Relaxed structures: SnGeSTe

In SnGeSTe, every Ge atom was replaced by Cd or Pb. Each began in the structure of SnGeSTe, and the atoms and the lattice relaxed within its symmetry.

SnGeSTe (R3m), relaxed in rev-vdW-DF2 (VASP):
{"group": "R3m", "cell": {"a": 4.157, "c": 21.105}, "sites": [["Ge", "3a", 0, 0, 0.999], ["S", "3a", 0, 0, 0.2469], ["Sn", "3a", 0, 0, 0.5155], ["Te", "3a", 0, 0, 0.7386]]}

SnGeSTe (R3m), relaxed in LDA (SIESTA):
{"group": "R3m", "cell": {"a": 4.118, "c": 20.381}, "sites": [["Ge", "3a", 0, 0, 0.0037], ["S", "3a", 0, 0, 0.7502], ["Sn", "3a", 0, 0, 0.4861], ["Te", "3a", 0, 0, 0.26]]}

SnCdSTe (R3m), relaxed in rev-vdW-DF2 (VASP):
{"group": "R3m", "cell": {"a": 4.216, "c": 20.403}, "sites": [["Cd", "3a", 0, 0, 0.9883], ["S", "3a", 0, 0, 0.2574], ["Sn", "3a", 0, 0, 0.5075], ["Te", "3a", 0, 0, 0.7467]]}

SnCdSTe (R3m), relaxed in LDA (SIESTA):
{"group": "R3m", "cell": {"a": 4.153, "c": 19.906}, "sites": [["Cd", "3a", 0, 0, 0.0118], ["S", "3a", 0, 0, 0.742], ["Sn", "3a", 0, 0, 0.4921], ["Te", "3a", 0, 0, 0.2541]]}

SnPbSTe (R3m), relaxed in rev-vdW-DF2 (VASP):
{"group": "R3m", "cell": {"a": 4.361, "c": 21.307}, "sites": [["Pb", "3a", 0, 0, 0.9905], ["S", "3a", 0, 0, 0.248], ["Sn", "3a", 0, 0, 0.5084], ["Te", "3a", 0, 0, 0.7531]]}

SnPbSTe (R3m), relaxed in LDA (SIESTA):
{"group": "R3m", "cell": {"a": 4.299, "c": 20.97}, "sites": [["Pb", "3a", 0, 0, 0.009], ["S", "3a", 0, 0, 0.7527], ["Sn", "3a", 0, 0, 0.4912], ["Te", "3a", 0, 0, 0.2471]]}

SnCdSTe (R3m), held on the lattice of SnGeSTe, relaxed in rev-vdW-DF2 (VASP):
{"group": "R3m", "cell": {"a": 4.157, "c": 21.096}, "sites": [["Cd", "3a", 0, 0, 0.0134], ["S", "3a", 0, 0, 0.7404], ["Sn", "3a", 0, 0, 0.4941], ["Te", "3a", 0, 0, 0.2521]]}

SnCdSTe (R3m), held on the lattice of SnGeSTe, relaxed in LDA (SIESTA):
{"group": "R3m", "cell": {"a": 4.117, "c": 20.396}, "sites": [["Cd", "3a", 0, 0, 0.0124], ["S", "3a", 0, 0, 0.7411], ["Sn", "3a", 0, 0, 0.4929], ["Te", "3a", 0, 0, 0.2536]]}
